Relaxed structures: Pb2SSe

One point defect at a time was put into Pb2SSe: S vacancy; Pb interstitial. The perfect cell has 28 atoms. Its lattice was held, and the atoms relaxed.

A neutral S vacancy in Pb2SSe (R-3m), 28-atom cell, relaxed in r2SCAN (VASP):
{"group": "R-3", "cell": {"a": 11.37, "c": 21.039}, "sites": [["Pb", "6c", 0, 0, 0.2528], ["Pb", "18f", 0.0445, 0.8112, 0.9212], ["Pb", "18f", 0.0488, 0.81, 0.4134], ["S", "18f", 0.0492, 0.8099, 0.6666], ["Se", "3b", 0, 0, 0.5], ["Se", "18f", 0.0435, 0.8062, 0.167]]}

A neutral S vacancy in Pb2SSe (R-3m), 28-atom cell, relaxed in LDA (CP2K):
{"group": "R-3", "cell": {"a": 11.053, "c": 20.445}, "sites": [["Pb", "6c", 0, 0, 0.253], ["Pb", "18f", 0.0434, 0.812, 0.9215], ["Pb", "18f", 0.049, 0.8103, 0.4133], ["S", "18f", 0.0495, 0.81, 0.6667], ["Se", "3b", 0, 0, 0.5], ["Se", "18f", 0.0424, 0.8051, 0.1673]]}

A neutral Pb interstitial in Pb2SSe (R-3m), 28-atom cell, relaxed in r2SCAN (VASP):
{"group": "R3", "cell": {"a": 11.37, "c": 21.039}, "sites": [["Pb", "3a", 0, 0, 0.1075], ["Pb", "3a", 0, 0, 0.5375], ["Pb", "3a", 0, 0, 0.9666], ["Pb", "9b", 0.0403, 0.8104, 0.6982], ["Pb", "9b", 0.0568, 0.814, 0.2107], ["Pb", "9b", 0.1428, 0.4349, 0.0322], ["Pb", "9b", 0.1489, 0.4205, 0.5335], ["S", "3a", 0, 0, 0.2903], ["S", "9b", 0.0599, 0.6055, 0.6227], ["S", "9b", 0.1362, 0.4284, 0.2816], ["Se", "3a", 0, 0, 0.7823], ["Se", "9b", 0.038, 0.8011, 0.4549], ["Se", "9b", 0.1189, 0.39, 0.7822]]}

A neutral Pb interstitial in Pb2SSe (R-3m), 28-atom cell, relaxed in PBE (GPAW):
{"group": "R3", "cell": {"a": 11.418, "c": 21.145}, "sites": [["Pb", "3a", 0, 0, 0.0336], ["Pb", "3a", 0, 0, 0.4625], ["Pb", "3a", 0, 0, 0.8923], ["Pb", "9b", 0.0412, 0.2319, 0.6348], ["Pb", "9b", 0.0623, 0.2468, 0.1329], ["Pb", "9b", 0.1439, 0.7069, 0.9684], ["Pb", "9b", 0.1469, 0.7235, 0.4561], ["S", "3a", 0, 0, 0.7103], ["S", "9b", 0.0412, 0.2376, 0.3847], ["S", "9b", 0.1211, 0.7268, 0.7107], ["Se", "3a", 0, 0, 0.2168], ["Se", "9b", 0.0574, 0.4523, 0.5508], ["Se", "9b", 0.1349, 0.7047, 0.2122]]}

A neutral Pb interstitial in Pb2SSe (R-3m), 28-atom cell, relaxed in LDA (CP2K):
{"group": "R3", "cell": {"a": 11.053, "c": 20.445}, "sites": [["Pb", "3a", 0, 0, 0.1068], ["Pb", "3a", 0, 0, 0.5374], ["Pb", "3a", 0, 0, 0.9671], ["Pb", "9b", 0.0386, 0.8095, 0.6975], ["Pb", "9b", 0.057, 0.8164, 0.2095], ["Pb", "9b", 0.1416, 0.4358, 0.0327], ["Pb", "9b", 0.1511, 0.4223, 0.5348], ["S", "3a", 0, 0, 0.2899], ["S", "9b", 0.0588, 0.6044, 0.623], ["S", "9b", 0.1352, 0.4288, 0.2818], ["Se", "3a", 0, 0, 0.7826], ["Se", "9b", 0.037, 0.8004, 0.4548], ["Se", "9b", 0.1187, 0.3889, 0.7822]]}
